Relaxed structures: Ca2ZnGe3H2

Biaxial strain was applied to Ca2ZnGe3H2 in the (100) plane. Positive strain is tensile. Indices refer to the conventional cell of the ordered crystal (Pm). The atoms and the rest of the lattice relaxed, so that the only stress is the imposed one.

Ca2ZnGe3H2 (Pm), -0.8% biaxial strain in the (100) plane, relaxed in PBE (GPAW):
{"group": "Pm", "cell": {"a": 4.8, "b": 4.129, "c": 7.138, "beta": 90.17}, "sites": [["Ca", "1a", 0.9907, 0, 0.0153], ["Ca", "1b", 0.0176, 0.5, 0.4857], ["Ge", "1a", 0.5822, 0, 0.6607], ["Ge", "1b", 0.4368, 0.5, 0.8392], ["Ge", "1b", 0.5679, 0.5, 0.1719], ["H", "1a", 0.0674, 0, 0.3374], ["H", "1b", 0.0756, 0.5, 0.8286], ["Zn", "1a", 0.4308, 0, 0.328]]}

Ca2ZnGe3H2 (Pm), +0.8% biaxial strain in the (100) plane, relaxed in PBE (GPAW):
{"group": "Pm", "cell": {"a": 4.748, "b": 4.195, "c": 7.253, "beta": 90.3}, "sites": [["Ca", "1a", 0.9906, 0, 0.0176], ["Ca", "1b", 0.0178, 0.5, 0.4832], ["Ge", "1a", 0.5854, 0, 0.6626], ["Ge", "1b", 0.4355, 0.5, 0.8383], ["Ge", "1b", 0.5652, 0.5, 0.1705], ["H", "1a", 0.0669, 0, 0.3382], ["H", "1b", 0.0724, 0.5, 0.8275], ["Zn", "1a", 0.4351, 0, 0.3289]]}

Ca2ZnGe3H2 (Pm), +1.6% biaxial strain in the (100) plane, relaxed in PBE (GPAW):
{"group": "Pm", "cell": {"a": 4.722, "b": 4.229, "c": 7.311, "beta": 90.38}, "sites": [["Ca", "1a", 0.9905, 0, 0.0188], ["Ca", "1b", 0.0178, 0.5, 0.4818], ["Ge", "1a", 0.5873, 0, 0.6636], ["Ge", "1b", 0.4349, 0.5, 0.8378], ["Ge", "1b", 0.5638, 0.5, 0.1699], ["H", "1a", 0.0666, 0, 0.3386], ["H", "1b", 0.0709, 0.5, 0.8269], ["Zn", "1a", 0.4371, 0, 0.3293]]}

Ca2ZnGe3H2 (Pm), +1.6% biaxial strain in the (100) plane, other dimensions held, relaxed in PBE (GPAW):
{"group": "Pm", "cell": {"a": 4.773, "b": 4.229, "c": 7.311, "beta": 90.25}, "sites": [["Ca", "1a", 0.9888, 0, 0.0186], ["Ca", "1b", 0.0183, 0.5, 0.4821], ["Ge", "1a", 0.5852, 0, 0.6627], ["Ge", "1b", 0.4353, 0.5, 0.8382], ["Ge", "1b", 0.5639, 0.5, 0.1703], ["H", "1a", 0.0679, 0, 0.3382], ["H", "1b", 0.0745, 0.5, 0.8279], ["Zn", "1a", 0.4352, 0, 0.3287]]}
